Computed properties of La3PdPt3Ga4 (Imm2)

La3PdPt3Ga4 was built from La3Pd4Si4 (Immm) by replacing Si by Ga, then replacing 75% of the Pd by Pt in an ordered pattern.

Structure relaxed by PBEsol in a DFT program. Relaxed separately: the hybrid HSE06 and the machine-learned potential PET-MAD-S 1.6.

Computing times, on virtual CPUs of a shared AMD EPYC server
Method | k-points | One run
PBEsol | 8×8×8 | 3.5 min on 1 CPU
HSE06 | 8×8×8 | 2.3 min on 16 CPUs
PET-MAD-S 1.6 | n/a | under 1 s on 1 CPU
One run is the wall time to compute the 11-atom cell from scratch, at fixed geometry with those k-points, plus any analysis of its bands, orbitals and charges, which differs between methods.

HSE06 tends to make a metal's bands too wide and its moments too large, so a GGA is often nearer to measurement. The density of states is a broadened average over interpolated bands, and can be 20% or more from the value at the Fermi level itself.

The crystal is orthorhombic (Imm2). Its primitive cell in extended XYZ format, in Å:
11
Lattice="-4.0317 0 0 0 4.3846 0 2.0158 -2.1923 -12.8833" pbc="T T T"
Ga -2.016 2.192 -1.262
Ga 0 0 -11.616
Ga 0 2.192 -7.832
Ga -2.016 0 -5.05
Pt -2.016 2.192 -6.366
Pt 0 2.192 -10.355
Pt -2.016 0 -2.525
Pd 0 0 -6.513
La 0 0 -0.006
La 0 2.192 -3.748
La -2.016 0 -9.144

Property | PBEsol | HSE06 | PET-MAD-S 1.6
Formation energy (eV/atom) | −0.930 | −1.077 | −1.042
Volume per atom (Å³) | 20.70 | 21.39 | 21.41
Bulk modulus (GPa) | 102 | n/a | 86
Density of states within 0.4 eV of E_F (states/eV per atom) | 0.70 | 0.56 | n/a
Shear modulus (GPa) | 25 | n/a | 16
Debye temperature from elasticity (K) | 192 | n/a | 157

It has no band gap in PBEsol, and the states at the Fermi level are mainly La d and Ga p. It has none in HSE06 either.

At 0 K, PBEsol finds no imaginary vibration at the zone centre. Its PBEsol energy of mixing from La3Pd4Ga4 and La3Pt4Ga4 in the Immm structure is −16 meV/atom.